PbSnSSe (Amm2)

The starting structure is that of PbS (Cmcm), with 1/2 of the S replaced by Se and 1/2 of the Pb replaced by Sn in one ordered arrangement.

Structure relaxed by rev-vdW-DF2 in the program VASP. Also run on that structure: G0W0@PBE (ABINIT) and r2SCAN+rVV10 (VASP).

Computing times, on virtual CPUs of a shared server
Method | k-points | One run
rev-vdW-DF2 (VASP) | 6×7×7 | not given
r2SCAN+rVV10 (VASP) | 6×7×7 | not given
HSE06@PBE (GPAW) | 4×4×4 | 3.6 min on 2 CPUs
G0W0@PBE (ABINIT) | 3×3×3 | not given
One run is the wall time to compute the 4-atom cell from scratch, at fixed geometry with those k-points, plus any analysis of its bands, orbitals and charges, which differs between methods.

A machine-learned potential finds that this structure, once disturbed, distorts and gains at least 15 meV per atom. The G0W0@PBE k-mesh misses a band edge, which was reached by a step of 0.59 eV along the rev-vdW-DF2 bands. Spin-orbit coupling is left out of the properties listed below, though the crystal holds Pb. The formation energy's elemental references include the S8 molecule. In r2SCAN+rVV10, the conduction edge lies off the points of symmetry and was only roughly located, which at times puts the electron mass 10% or more off. In rev-vdW-DF2, the valence edge lies off the points of symmetry and was only roughly located, which at times puts the hole mass 10% or more off. A review of the runs doubts the band gap from HSE06@PBE (GPAW) and G0W0@PBE (ABINIT), as the step to a band edge, which was taken from another method's bands, may not hold here.

The crystal is orthorhombic (Amm2). Its primitive cell in POSCAR format:
PbSnSSe
1.0
-4.29 0 0
0 -5.8736 -2.1049
0 -5.8736 2.1049
S Se Sn Pb
1 1 1 1
Direct
0 0.6406 0.6406
0.5 0.3568 0.3568
0.5 0.1273 0.1273
0 0.8752 0.8752

Sn has 4 S at 3.01 and 1 Se at 2.70 Å; Pb has 1 S at 2.76 and 4 Se at 3.01 Å.

Band gap (eV): rev-vdW-DF2 gives 0.67, G0W0@PBE gives 1.04, r2SCAN+rVV10 gives 0.87
Formation energy (eV/atom): rev-vdW-DF2 gives −0.528
Volume per atom (Å³): rev-vdW-DF2 gives 26.52
Harmonic-mean electron mass (m_e): r2SCAN+rVV10 gives 0.219
Harmonic-mean hole mass (m_e): rev-vdW-DF2 gives 0.14, r2SCAN+rVV10 gives 0.17

In rev-vdW-DF2 the gap is nearly direct; the valence edge is mainly Se p and S p; the conduction edge is mainly Sn p and Pb p.